Crystal record: MnCoNi6 (P4/mmm)

The starting structure is that of Ni3Fe (Pm-3m), with Fe replaced by equal parts of Mn and Co in one ordered arrangement.

How was it computed?
We optimised the atoms and lattice with plane-wave PBEsol in Quantum ESPRESSO, keeping the symmetry. We then ran LAK (VASP) on the result. For comparison we relaxed it with the machine-learned potential PET-OMat-S.

Computing times, on virtual CPUs of a shared server
Method | k-points | One run
PBEsol (Quantum ESPRESSO) | 10×10×5 | 5.2 min on 8 CPUs
LAK (VASP) | 10×10×5 | not given
PET-OMat-S | n/a | under 1 s on 1 CPU
One run is the wall time to compute the 8-atom cell from scratch, at fixed geometry with those k-points, plus any analysis of its bands, orbitals and charges, which differs between methods.

The formation energy's elemental references include antiferromagnetic fcc Mn. Bulk MnCoNi6 was computed with parallel spins. At its relaxed geometry under PBEsol, the lower of two antiparallel starts ends about 20 meV per magnetic atom higher, and no other order was tried.

Where are the atoms?
data_MnCoNi6
_symmetry_space_group_name_H-M 'P4/mmm'
_symmetry_Int_Tables_number 123
_cell_length_a 3.487
_cell_length_b 3.487
_cell_length_c 7.004
_cell_angle_alpha 90
_cell_angle_beta 90
_cell_angle_gamma 90
loop_
_atom_site_label
_atom_site_fract_x
_atom_site_fract_y
_atom_site_fract_z
Mn1 0 0 0
Co1 0 0 0.5
Ni1 0.5 0.5 0
Ni2 0 0.5 0.2557
Ni3 0.5 0.5 0.5

What does the calculation predict?
Method | Formation energy (eV/atom) | Spin moment per atom (μB) | Volume per atom (Å³) | Bulk modulus (GPa)
PBEsol | −0.037 | 1.13 | 10.64 | n/a
PET-OMat-S | −0.053 | n/a | 11.07 | 181
LAK | n/a | 1.29 | n/a | n/a

It has no band gap in PBEsol, and the states at the Fermi level are mainly Ni d and Co d.

What is known of its stability?
At 0 K, PET-OMat-S finds no imaginary vibration in a supercell of 32 atoms.